Relaxed structures: La6SbBi5

In La6SbBi5, one Bi atom in 15 (site 1 of 3) was replaced by As or Sn. All runs used one cell of 36 atoms, in which the atoms and the lattice relaxed.

La6SbBi5 (C2/m), relaxed in HSE06:
{"group": "C2/m", "cell": {"a": 8.102, "b": 14.033, "c": 8.102, "beta": 109.47}, "sites": [["Bi", "2a", 0, 0, 0], ["Bi", "4g", 0, 0.3325, 0], ["Bi", "4h", 0, 0.1666, 0.5], ["La", "4i", 0.2476, 0.5, 0.2512], ["La", "8j", 0.2481, 0.3347, 0.7484], ["Sb", "2d", 0, 0.5, 0.5]]}

La6SbBi5 (C2/m), relaxed in HSEsol:
{"group": "C2/m", "cell": {"a": 8.024, "b": 13.899, "c": 8.023, "beta": 109.48}, "sites": [["Bi", "2a", 0, 0, 0], ["Bi", "4g", 0, 0.3325, 0], ["Bi", "4h", 0, 0.1666, 0.5], ["La", "4i", 0.2476, 0.5, 0.2511], ["La", "8j", 0.2481, 0.3347, 0.7484], ["Sb", "2d", 0, 0.5, 0.5]]}

As substituting for Bi (site 1 of 3) in La6SbBi5 (C2/m), 1 in 15, relaxed in r2SCAN:
{"group": "C2/m", "cell": {"a": 15.518, "b": 14.048, "c": 13.245, "beta": 115.25}, "sites": [["As", "2a", 0, 0, 0], ["Bi", "4g", 0, 0.332, 0], ["Bi", "4h", 0, 0.3335, 0.5], ["Bi", "4i", 0.1661, 0.5, 0.333], ["Bi", "8j", 0.1656, 0.167, 0.3324], ["Bi", "8j", 0.1691, 0.1684, 0.835], ["La", "4i", 0.0018, 0, 0.7566], ["La", "4i", 0.1663, 0.5, 0.0814], ["La", "4i", 0.1677, 0.5, 0.5855], ["La", "8j", 0.0022, 0.3344, 0.7512], ["La", "8j", 0.1613, 0.1592, 0.0806], ["La", "8j", 0.1654, 0.165, 0.5829], ["Sb", "2c", 0, 0, 0.5], ["Sb", "4i", 0.1679, 0.5, 0.8339]]}

As substituting for Bi (site 1 of 3) in La6SbBi5 (C2/m), 1 in 15, relaxed in PBEsol:
{"group": "C2/m", "cell": {"a": 15.265, "b": 13.821, "c": 13.031, "beta": 115.22}, "sites": [["As", "2a", 0, 0, 0], ["Bi", "4g", 0, 0.3319, 0], ["Bi", "4h", 0, 0.3337, 0.5], ["Bi", "4i", 0.1661, 0.5, 0.333], ["Bi", "8j", 0.1654, 0.1672, 0.3325], ["Bi", "8j", 0.1697, 0.1689, 0.8352], ["La", "4i", 0.0023, 0, 0.7569], ["La", "4i", 0.166, 0.5, 0.0811], ["La", "4i", 0.1679, 0.5, 0.5858], ["La", "8j", 0.0025, 0.3346, 0.7514], ["La", "8j", 0.1611, 0.1586, 0.0805], ["La", "8j", 0.1653, 0.1649, 0.5828], ["Sb", "2c", 0, 0, 0.5], ["Sb", "4i", 0.1677, 0.5, 0.8338]]}

As substituting for Bi (site 1 of 3) in La6SbBi5 (C2/m), 1 in 15, relaxed in HSE06:
{"group": "C2/m", "cell": {"a": 15.448, "b": 13.985, "c": 13.185, "beta": 115.24}, "sites": [["As", "2a", 0, 0, 0], ["Bi", "4g", 0, 0.332, 0], ["Bi", "4h", 0, 0.3335, 0.5], ["Bi", "4i", 0.1661, 0.5, 0.333], ["Bi", "8j", 0.1656, 0.167, 0.3325], ["Bi", "8j", 0.1691, 0.1684, 0.835], ["La", "4i", 0.0019, 0, 0.7565], ["La", "4i", 0.1663, 0.5, 0.0814], ["La", "4i", 0.1677, 0.5, 0.5855], ["La", "8j", 0.0022, 0.3344, 0.7512], ["La", "8j", 0.1613, 0.1591, 0.0806], ["La", "8j", 0.1653, 0.1649, 0.5829], ["Sb", "2c", 0, 0, 0.5], ["Sb", "4i", 0.1679, 0.5, 0.8339]]}

As substituting for Bi (site 1 of 3) in La6SbBi5 (C2/m), 1 in 15, relaxed in HSEsol:
{"group": "C2/m", "cell": {"a": 15.299, "b": 13.85, "c": 13.058, "beta": 115.24}, "sites": [["As", "2a", 0, 0, 0], ["Bi", "4g", 0, 0.332, 0], ["Bi", "4h", 0, 0.3335, 0.5], ["Bi", "4i", 0.1661, 0.5, 0.333], ["Bi", "8j", 0.1656, 0.1671, 0.3325], ["Bi", "8j", 0.1693, 0.1686, 0.8351], ["La", "4i", 0.002, 0, 0.7566], ["La", "4i", 0.1662, 0.5, 0.0814], ["La", "4i", 0.1677, 0.5, 0.5855], ["La", "8j", 0.0022, 0.3344, 0.7512], ["La", "8j", 0.1613, 0.1592, 0.0806], ["La", "8j", 0.1654, 0.165, 0.5829], ["Sb", "2c", 0, 0, 0.5], ["Sb", "4i", 0.1678, 0.5, 0.8339]]}

Sn substituting for Bi (site 1 of 3) in La6SbBi5 (C2/m), 1 in 15, relaxed in r2SCAN:
{"group": "C2/m", "cell": {"a": 15.571, "b": 14.09, "c": 13.282, "beta": 115.18}, "sites": [["Bi", "4g", 0, 0.3327, 0], ["Bi", "4h", 0, 0.3335, 0.5], ["Bi", "4i", 0.1667, 0.5, 0.3334], ["Bi", "8j", 0.1666, 0.1675, 0.3336], ["Bi", "8j", 0.1674, 0.1673, 0.8336], ["La", "4i", 0, 0, 0.2498], ["La", "4i", 0.1662, 0.5, 0.0811], ["La", "4i", 0.1672, 0.5, 0.5855], ["La", "8j", 0.0013, 0.3347, 0.751], ["La", "8j", 0.1656, 0.1654, 0.5827], ["La", "8j", 0.1663, 0.1638, 0.0834], ["Sb", "2c", 0, 0, 0.5], ["Sb", "4i", 0.1662, 0.5, 0.833], ["Sn", "2a", 0, 0, 0]]}

Sn substituting for Bi (site 1 of 3) in La6SbBi5 (C2/m), 1 in 15, relaxed in PBEsol:
{"group": "C2/m", "cell": {"a": 15.301, "b": 13.863, "c": 13.069, "beta": 115.11}, "sites": [["Bi", "4g", 0, 0.3322, 0], ["Bi", "4h", 0, 0.3335, 0.5], ["Bi", "4i", 0.1667, 0.5, 0.3333], ["Bi", "8j", 0.1664, 0.1677, 0.3334], ["Bi", "8j", 0.1675, 0.1673, 0.8339], ["La", "4i", 0, 0, 0.2509], ["La", "4i", 0.166, 0.5, 0.0808], ["La", "4i", 0.1673, 0.5, 0.5857], ["La", "8j", 0.0014, 0.3349, 0.751], ["La", "8j", 0.1655, 0.1653, 0.5826], ["La", "8j", 0.167, 0.164, 0.0839], ["Sb", "2c", 0, 0, 0.5], ["Sb", "4i", 0.1664, 0.5, 0.8331], ["Sn", "2a", 0, 0, 0]]}

Sn substituting for Bi (site 1 of 3) in La6SbBi5 (C2/m), 1 in 15, relaxed in HSE06:
{"group": "C2/m", "cell": {"a": 15.496, "b": 14.027, "c": 13.221, "beta": 115.16}, "sites": [["Bi", "4g", 0, 0.3326, 0], ["Bi", "4h", 0, 0.3335, 0.5], ["Bi", "4i", 0.1667, 0.5, 0.3334], ["Bi", "8j", 0.1665, 0.1675, 0.3335], ["Bi", "8j", 0.1674, 0.1673, 0.8337], ["La", "4i", 0.0001, 0, 0.25], ["La", "4i", 0.1661, 0.5, 0.081], ["La", "4i", 0.1672, 0.5, 0.5856], ["La", "8j", 0.0014, 0.3348, 0.751], ["La", "8j", 0.1656, 0.1654, 0.5827], ["La", "8j", 0.1665, 0.1638, 0.0835], ["Sb", "2c", 0, 0, 0.5], ["Sb", "4i", 0.1663, 0.5, 0.8331], ["Sn", "2a", 0, 0, 0]]}

Sn substituting for Bi (site 1 of 3) in La6SbBi5 (C2/m), 1 in 15, relaxed in HSEsol:
{"group": "C2/m", "cell": {"a": 15.335, "b": 13.894, "c": 13.094, "beta": 115.13}, "sites": [["Bi", "4g", 0, 0.3325, 0], ["Bi", "4h", 0, 0.3335, 0.5], ["Bi", "4i", 0.1667, 0.5, 0.3333], ["Bi", "8j", 0.1665, 0.1675, 0.3335], ["Bi", "8j", 0.1675, 0.1673, 0.8338], ["La", "4i", 0, 0, 0.2503], ["La", "4i", 0.1661, 0.5, 0.081], ["La", "4i", 0.1672, 0.5, 0.5855], ["La", "8j", 0.0013, 0.3348, 0.7509], ["La", "8j", 0.1656, 0.1655, 0.5827], ["La", "8j", 0.1666, 0.164, 0.0837], ["Sb", "2c", 0, 0, 0.5], ["Sb", "4i", 0.1664, 0.5, 0.8331], ["Sn", "2a", 0, 0, 0]]}
